Relaxed structures: InAuZrTe3

Films of InAuZrTe3 with (010) faces were cut to different thicknesses. Each has the bulk's composition, and bare surfaces. Indices refer to the conventional cell of the ordered crystal (P21/m). The in-plane lattice was held at the bulk's, and all atoms relaxed.

The (010) surface of InAuZrTe3 (P21/m), 4.1 Å film, relaxed in PBEsol:
12
Lattice="9.9672 0.0004 0 -2.8485 8.1653 0 0 0 15.0324" pbc="T T F"
Te 3.616 7.503 5.69
Te 4.817 3.12 6.07
Te 0.315 2.069 6.249
In 0.682 6.65 6.81
Au 5.865 8.157 7
Zr 4.542 5.572 7.389
Zr 2.577 2.593 7.643
Au 1.253 0.009 8.032
In 6.437 1.516 8.223
Te 6.804 6.097 8.784
Te 2.302 5.046 8.963
Te 3.503 0.662 9.342

The (010) surface of InAuZrTe3 (P21/m), 6.1 Å film, relaxed in PBEsol:
18
Lattice="9.9672 0.0004 0 -2.8485 8.1653 0 0 0 17.0649" pbc="T T F"
Te 0.32 1.572 5.833
In -0.646 7.035 6.04
Te 5.232 3.435 6.432
Te 3.869 7.348 6.487
Zr 2.629 2.711 7.029
Au 6.47 7.415 6.96
Te 3.392 0.41 8.532
In 6.193 1.306 8.532
Au 0.255 1.63 8.532
Te 1.759 4.893 8.532
Zr 4.748 5.529 8.532
Te 7.683 5.604 8.532
Zr 2.629 2.711 10.036
Au 6.47 7.415 10.105
Te 5.232 3.435 10.633
Te 3.869 7.348 10.578
In -0.646 7.035 11.024
Te 0.32 1.572 11.231

The (010) surface of InAuZrTe3 (P21/m), 8.1 Å film, relaxed in PBEsol:
24
Lattice="9.9672 0.0004 0 -2.8485 8.1653 0 0 0 19.0973" pbc="T T F"
Te 0.177 1.982 5.785
Te 4.838 3.773 6.14
Te 3.631 7.77 6.558
In 0.294 6.353 6.664
Au 6.278 7.92 6.94
Zr 2.495 2.702 7.117
In 7.415 2.45 7.637
Zr 4.608 5.783 8.228
Te 7.495 5.947 8.355
Te 3.612 0.673 8.61
Au 0.945 0.756 8.805
Te 1.856 4.69 8.859
Te 5.263 3.475 10.238
Au 6.174 7.409 10.292
Te 3.507 7.493 10.487
Te -0.376 2.219 10.742
Zr 2.511 2.383 10.869
In -0.296 5.716 11.46
Zr 4.623 5.463 11.981
Au 0.84 0.246 12.157
In 6.825 1.813 12.434
Te 3.488 0.396 12.539
Te 2.281 4.393 12.957
Te 6.941 6.183 13.312
